Relaxed structures: MnCoAs4

Biaxial strain was applied to MnCoAs4 in the (001) plane. Positive strain is tensile. Indices refer to the conventional cell of the ordered crystal (P2/m). The atoms and the rest of the lattice relaxed, so that the only stress is the imposed one.

MnCoAs4 (P2/m), -2% biaxial strain in the (001) plane, spin-polarized, relaxed in PBEsol (VASP):
{"group": "P2/m", "cell": {"a": 5.164, "b": 2.81, "c": 6.002, "beta": 90.04}, "sites": [["As", "2m", 0.1778, 0, 0.6404], ["As", "2n", 0.3229, 0.5, 0.1385], ["Co", "1h", 0.5, 0.5, 0.5], ["Mn", "1a", 0, 0, 0]]}

MnCoAs4 (P2/m), -1% biaxial strain in the (001) plane, spin-polarized, relaxed in PBEsol (VASP):
{"group": "P2/m", "cell": {"a": 5.217, "b": 2.838, "c": 5.978, "beta": 90.05}, "sites": [["As", "2m", 0.1791, 0, 0.6395], ["As", "2n", 0.3215, 0.5, 0.1378], ["Co", "1h", 0.5, 0.5, 0.5], ["Mn", "1a", 0, 0, 0]]}

MnCoAs4 (P2/m), +1% biaxial strain in the (001) plane, spin-polarized, relaxed in PBEsol (VASP):
{"group": "P2/m", "cell": {"a": 5.322, "b": 2.896, "c": 5.934, "beta": 90.09}, "sites": [["As", "2m", 0.1819, 0, 0.6377], ["As", "2n", 0.319, 0.5, 0.1366], ["Co", "1h", 0.5, 0.5, 0.5], ["Mn", "1a", 0, 0, 0]]}

MnCoAs4 (P2/m), +2% biaxial strain in the (001) plane, spin-polarized, relaxed in PBEsol (VASP):
{"group": "P2/m", "cell": {"a": 5.375, "b": 2.924, "c": 5.913, "beta": 90.11}, "sites": [["As", "2m", 0.1834, 0, 0.6367], ["As", "2n", 0.3179, 0.5, 0.1361], ["Co", "1h", 0.5, 0.5, 0.5], ["Mn", "1a", 0, 0, 0]]}

MnCoAs4 (P2/m), +2% biaxial strain in the (001) plane, other dimensions held, spin-polarized, relaxed in PBEsol (VASP):
{"group": "P2/m", "cell": {"a": 5.375, "b": 2.924, "c": 5.956, "beta": 90.07}, "sites": [["As", "2m", 0.1829, 0, 0.637], ["As", "2n", 0.3181, 0.5, 0.1363], ["Co", "1h", 0.5, 0.5, 0.5], ["Mn", "1a", 0, 0, 0]]}
